Computed properties of Sc6ZrNb (Pmm2)

This crystal was built from Sc3Zr (Pmmn) by replacing 50% of the Zr by Hf in an ordered pattern, then replacing Hf by Nb.

The geometry is from r2SCAN (our DFT code, 500 eV cutoff) under symmetry constraints. Single-point runs followed with the hybrid HSE06 (our DFT code). Values from PBEsol (our DFT code) and the machine-learned potential MACE-MPA-0 follow a separate relaxation.

Computing times, on virtual CPUs of a shared AMD EPYC server
Method | k-points | One run
r2SCAN (our DFT code) | 8×6×7 | 2.2 min on 1 CPU
r2SCAN (VASP) | 8×6×7 | not given
PBEsol (our DFT code) | 8×6×7 | 70 s on 1 CPU
rSCAN (VASP) | 8×6×7 | not given
HSE06 (our DFT code) | 7×5×6 | 50 s on 6 CPUs
MACE-MPA-0 | n/a | under 1 s on 1 CPU
PBEsol+DMFT (w2dynamics) | 8×6×6 | not given
One run is the wall time to compute the 8-atom cell from scratch, at fixed geometry with those k-points, plus any analysis of its bands, orbitals and charges, which differs between methods. DMFT's k-points and times are for primitive cells, which can have fewer atoms, and one run covers its bands and all the iterations of its loop.

HSE06 tends to make a metal's bands too wide and its moments too large, so a GGA is often nearer to measurement. The density of states is a broadened average over interpolated bands, and can be 20% or more from the value at the Fermi level itself.

The crystal is orthorhombic (Pmm2). Its primitive cell in JSON:
{"lattice_angstrom": [[5.0785, 0.0, 0.0], [0.0, 6.4779, 0.0], [0.0, 0.0, 5.6453]], "species": ["Sc", "Sc", "Sc", "Sc", "Sc", "Sc", "Nb", "Zr"], "fractional": [[0.5, 0.5, 0.1661], [0.0, 0.0, 0.8542], [0.5, 0.7588, 0.6631], [0.0, 0.7548, 0.3327], [0.5, 0.2412, 0.6631], [0.0, 0.2452, 0.3327], [0.5, 0.0, 0.1585], [0.0, 0.5, 0.8296]]}

Property | Method and value
Formation energy (eV/atom) | r2SCAN gives 0.041, PBEsol gives 0.046, MACE-MPA-0 gives 0.022
Volume per atom (Å³) | r2SCAN gives 23.21, PBEsol gives 22.15, MACE-MPA-0 gives 22.46
Bulk modulus (GPa) | MACE-MPA-0 gives 67
Density of states at E_F (states/eV per atom) | r2SCAN gives 1.33, HSE06 gives 0.90, PBEsol gives 1.43

It has no band gap in r2SCAN. It has none in HSE06 either. Dynamical mean-field theory (PBEsol+DMFT in w2dynamics; U = 3 eV and J = 0.48 eV on Nb d) describes the paramagnet at 600 K. Such results depend on U and J. The paramagnet is a Fermi liquid. It has a mass enhancement of 1.0 and no large unscreened d moment.

At 0 K, MACE-MPA-0 finds no imaginary vibration in a supercell of 64 atoms. In r2SCAN it is unstable against its elements.